Relaxed structures: IrRhZn4Si2

Films of IrRhZn4Si2 with (11-20) faces were cut to different thicknesses. Each has the bulk's composition, and bare surfaces. The in-plane lattice was held at the bulk's, and all atoms relaxed.

IrRhZn4Si2 (P-6m2), relaxed in r2SCAN:
{"group": "P-6m2", "cell": {"a": 4.039, "c": 8.242}, "sites": [["Ir", "1d", "1/3", "2/3", 0.5], ["Rh", "1a", 0, 0, 0], ["Si", "1e", "2/3", "1/3", 0], ["Si", "1f", "2/3", "1/3", 0.5], ["Zn", "2g", 0, 0, 0.3214], ["Zn", "2h", "1/3", "2/3", 0.1746]]}

The (11-20) surface of IrRhZn4Si2 (P-6m2), 4.0 Å film, relaxed in r2SCAN:
16
Lattice="8.2414 0 0 0 6.9956 0 0 0 15.0149" pbc="T T F"
Si 4.121 5.979 6.314
Zn 2.618 3.417 6.516
Zn 5.623 3.417 6.516
Si 0 5.724 6.451
Zn 1.508 1.215 6.554
Zn 6.733 1.215 6.554
Rh 0 3.437 6.665
Ir 4.121 1.247 6.777
Ir 4.121 4.745 8.238
Rh 0 6.935 8.35
Zn 1.508 4.713 8.461
Zn 6.733 4.713 8.461
Zn 2.618 6.914 8.499
Zn 5.623 6.914 8.499
Si 0 2.226 8.563
Si 4.121 2.481 8.701

The (11-20) surface of IrRhZn4Si2 (P-6m2), 4.0 Å film, relaxed in PBEsol:
16
Lattice="8.1824 0 0 0 6.9799 0 0 0 15.0149" pbc="T T F"
Si 4.091 5.92 6.322
Si 0 5.742 6.448
Zn 1.489 1.208 6.545
Zn 6.693 1.208 6.545
Zn 2.61 3.422 6.509
Zn 5.573 3.422 6.509
Rh 0 3.444 6.649
Ir 4.091 1.228 6.74
Ir 4.091 4.718 8.275
Rh 0 6.933 8.366
Zn 1.489 4.698 8.47
Zn 6.693 4.698 8.47
Zn 2.61 6.912 8.505
Zn 5.573 6.912 8.505
Si 0 2.252 8.567
Si 4.091 2.43 8.693

The (11-20) surface of IrRhZn4Si2 (P-6m2), 6.0 Å film, relaxed in r2SCAN:
24
Lattice="8.2414 0 0 0 6.9956 0 0 0 17.0298" pbc="T T F"
Zn 1.507 1.184 6.508
Zn 6.735 1.184 6.508
Zn 2.616 3.461 6.498
Zn 5.625 3.461 6.498
Si 4.121 5.903 6.528
Ir 4.121 1.218 6.567
Rh 0 3.451 6.56
Si 0 5.755 6.555
Rh 0 0.059 8.515
Si 4.121 2.306 8.515
Si 0 2.4 8.515
Zn 1.443 4.693 8.515
Ir 4.121 4.651 8.515
Zn 6.799 4.693 8.515
Zn 2.661 6.955 8.515
Zn 5.581 6.955 8.515
Zn 1.507 1.184 10.522
Ir 4.121 1.218 10.463
Zn 6.735 1.184 10.522
Rh 0 3.451 10.47
Zn 2.616 3.461 10.532
Zn 5.625 3.461 10.532
Si 0 5.755 10.475
Si 4.121 5.903 10.502

The (11-20) surface of IrRhZn4Si2 (P-6m2), 6.0 Å film, relaxed in PBEsol:
24
Lattice="8.1824 0 0 0 6.9799 0 0 0 17.0298" pbc="T T F"
Zn 1.489 1.179 6.516
Zn 6.694 1.179 6.516
Zn 2.603 3.459 6.504
Zn 5.579 3.459 6.504
Si 0 5.746 6.55
Si 4.091 5.882 6.517
Ir 4.091 1.218 6.563
Rh 0 3.441 6.559
Rh 0 0.046 8.515
Si 4.091 2.307 8.515
Si 0 2.384 8.515
Ir 4.091 4.65 8.515
Zn 1.433 4.679 8.515
Zn 6.749 4.679 8.515
Zn 2.643 6.943 8.515
Zn 5.54 6.943 8.515
Zn 1.489 1.179 10.514
Ir 4.091 1.218 10.467
Zn 6.694 1.179 10.514
Rh 0 3.441 10.471
Zn 2.603 3.459 10.525
Zn 5.579 3.459 10.525
Si 0 5.746 10.48
Si 4.091 5.882 10.513

The (11-20) surface of IrRhZn4Si2 (P-6m2), 8.1 Å film, relaxed in r2SCAN:
32
Lattice="8.2414 0 0 0 6.9956 0 0 0 19.0447" pbc="T T F"
Zn 1.542 1.167 6.452
Zn 6.7 1.167 6.452
Zn 2.573 3.479 6.473
Zn 5.668 3.479 6.473
Si 0 5.551 6.46
Si 4.121 6.066 6.451
Ir 4.121 1.339 6.68
Rh 0 3.284 6.69
Rh 0 0.114 8.298
Ir 4.121 4.597 8.343
Zn 1.435 4.683 8.5
Zn 6.806 4.683 8.5
Zn 2.65 6.988 8.514
Zn 5.592 6.988 8.514
Si 4.121 2.268 8.72
Si 0 2.443 8.759
Si 4.121 5.766 10.325
Si 0 5.94 10.286
Zn 1.435 1.185 10.545
Zn 6.806 1.185 10.545
Zn 2.65 3.491 10.531
Zn 5.592 3.491 10.531
Ir 4.121 1.099 10.702
Rh 0 3.612 10.747
Ir 4.121 4.837 12.365
Rh 0 6.782 12.355
Si 0 2.054 12.585
Si 4.121 2.568 12.594
Zn 1.542 4.665 12.593
Zn 6.7 4.665 12.593
Zn 2.573 6.977 12.572
Zn 5.668 6.977 12.572

The (11-20) surface of IrRhZn4Si2 (P-6m2), 8.1 Å film, relaxed in PBEsol:
32
Lattice="8.1824 0 0 0 6.9799 0 0 0 19.0447" pbc="T T F"
Si 4.091 6.03 6.445
Zn 1.523 1.163 6.463
Zn 6.659 1.163 6.463
Zn 2.561 3.475 6.483
Zn 5.621 3.475 6.483
Si 0 5.562 6.468
Ir 4.091 1.326 6.671
Rh 0 3.292 6.683
Rh 0 0.106 8.315
Ir 4.091 4.594 8.354
Zn 1.428 4.669 8.509
Zn 6.754 4.669 8.509
Zn 2.632 6.971 8.513
Zn 5.55 6.971 8.513
Si 4.091 2.268 8.708
Si 0 2.429 8.744
Si 4.091 5.758 10.337
Si 0 5.919 10.301
Zn 1.428 1.179 10.536
Zn 6.754 1.179 10.536
Zn 2.632 3.481 10.532
Zn 5.55 3.481 10.532
Ir 4.091 1.104 10.691
Rh 0 3.596 10.73
Ir 4.091 4.816 12.374
Rh 0 6.782 12.362
Si 0 2.072 12.577
Si 4.091 2.541 12.6
Zn 1.523 4.653 12.582
Zn 6.659 4.653 12.582
Zn 2.561 6.965 12.562
Zn 5.621 6.965 12.562

The (11-20) surface of IrRhZn4Si2 (P-6m2), 10.1 Å film, relaxed in r2SCAN:
40
Lattice="8.2414 0 0 0 6.9956 0 0 0 21.0596" pbc="T T F"
Zn 1.518 1.164 6.5
Zn 6.723 1.164 6.5
Zn 2.599 3.465 6.489
Zn 5.643 3.465 6.489
Si 0 5.683 6.503
Si 4.121 5.958 6.495
Ir 4.121 1.256 6.612
Rh 0 3.39 6.598
Rh 0 0.036 8.477
Zn 1.44 4.691 8.495
Ir 4.121 4.656 8.485
Zn 6.802 4.691 8.495
Zn 2.649 6.972 8.519
Zn 5.592 6.972 8.519
Si 4.121 2.328 8.576
Si 0 2.363 8.575
Ir 4.121 1.107 10.53
Zn 1.452 1.171 10.53
Zn 6.789 1.171 10.53
Zn 2.628 3.515 10.53
Zn 5.614 3.515 10.53
Rh 0 3.574 10.53
Si 4.121 5.766 10.53
Si 0 5.912 10.53
Si 4.121 2.328 12.484
Si 0 2.363 12.485
Zn 2.649 6.972 12.541
Zn 5.592 6.972 12.541
Rh 0 0.036 12.582
Zn 1.44 4.691 12.565
Ir 4.121 4.656 12.574
Zn 6.802 4.691 12.565
Ir 4.121 1.256 14.447
Rh 0 3.39 14.461
Zn 1.518 1.164 14.559
Zn 6.723 1.164 14.559
Zn 2.599 3.465 14.57
Zn 5.643 3.465 14.57
Si 0 5.683 14.556
Si 4.121 5.958 14.564

The (11-20) surface of IrRhZn4Si2 (P-6m2), 10.1 Å film, relaxed in PBEsol:
40
Lattice="8.1824 0 0 0 6.9799 0 0 0 21.0596" pbc="T T F"
Zn 1.496 1.161 6.512
Zn 6.686 1.161 6.512
Zn 2.588 3.462 6.5
Zn 5.594 3.462 6.5
Si 0 5.69 6.508
Si 4.091 5.926 6.489
Ir 4.091 1.245 6.606
Rh 0 3.394 6.598
Rh 0 0.03 8.493
Ir 4.091 4.648 8.495
Zn 1.432 4.678 8.502
Zn 6.751 4.678 8.502
Zn 2.631 6.958 8.52
Zn 5.551 6.958 8.52
Si 4.091 2.323 8.571
Si 0 2.354 8.572
Ir 4.091 1.113 10.53
Zn 1.445 1.169 10.53
Zn 6.737 1.169 10.53
Zn 2.61 3.505 10.53
Zn 5.572 3.505 10.53
Rh 0 3.557 10.53
Si 4.091 5.763 10.53
Si 0 5.887 10.53
Si 4.091 2.323 12.489
Si 0 2.354 12.488
Zn 2.631 6.958 12.539
Zn 5.551 6.958 12.539
Rh 0 0.03 12.567
Ir 4.091 4.648 12.565
Zn 1.432 4.678 12.557
Zn 6.751 4.678 12.557
Zn 1.496 1.161 14.548
Ir 4.091 1.245 14.453
Zn 6.686 1.161 14.548
Rh 0 3.394 14.462
Zn 2.588 3.462 14.559
Zn 5.594 3.462 14.559
Si 0 5.69 14.552
Si 4.091 5.926 14.57
